Cubic Cr3CuAl2C from first principles

The starting structure is that of Ti3NiAl2C (Fd-3m), with Ti replaced by Cr, and Ni replaced by Cu.

VASP relaxed the atoms and the lattice in PBE, with PBE PAW potentials (C, Al, Cr_pv, Cu), a 520 eV cutoff, Gaussian smearing of 0.1 eV and 4×4×4 k-points along the computed cell's own vectors. The spins are collinear and spin–orbit coupling is left out, so no moment has an orbital part. An atom's moment is the part within a sphere round it, so the atoms' moments needn't add up to the cell's. In a test, such moments on V to Ni lay typically 0.2 to 0.4 μB from measured ordered moments. In a test, a search of spin orders like the one below ended with antiparallel spins for three in four known antiferromagnets, and with parallel ones for seven in eight ferromagnets.

Computing times, on virtual CPUs of a shared server
Method | k-points | Work | Runs | Total CPU time
PBE (VASP) | 4×4×4 | 1 cell of 28 atoms, relaxed | 5 | 19 h
A total includes any relaxation, mostly from another method's geometry, and further runs for band edges, spin states, other properties or references, whose cells and meshes can differ.

The PBE formation energy is against the pure elements, each relaxed by the same method, and has no fitted corrections. In a test on known compounds, such values lay typically 0.05 eV per atom from measured enthalpies, and over 0.18 in one case of ten. It doesn't show whether the crystal is stable against other compounds.

The crystal is cubic, Fd-3m (No. 227, origin choice 1), with a = 10.935 Å. These and the sites are of the conventional cell, and the computed one has 28 atoms.

Element | Site | Position | Spin moment in PBE (μB)
C | 16d | 0.1250, 0.1250, 0.6250 | −0.08
Al | 32e | 0.1608, 0.1608, 0.3392 | −0.03
Cr | 48f | 0, 0, 0.3196 | 1.18
Cu | 16c | 0.1250, 0.1250, 0.1250 | 0.01

Net spin moment of the 28-atom cell: PBE gives 13.89 μB
Formation energy: PBE gives −0.095 eV/atom
Volume: PBE gives 11.68 Å³ per atom

In PBE the state given has parallel spins, and no gap or one of under 0.1 eV. Its spins started with sizes of 3 μB on Cr. The crystal was first relaxed from a start with parallel spins, and two other patterns of signs were then tried at that geometry. The first state is the one given. The nearest other had antiparallel spins that cancel, and lay 45 meV per atom of Cr above it. An order that wasn't tried may lie lower. The relaxation kept the symmetry of the atoms and their starting spins. Any distortions of under 0.02 Å were then averaged out.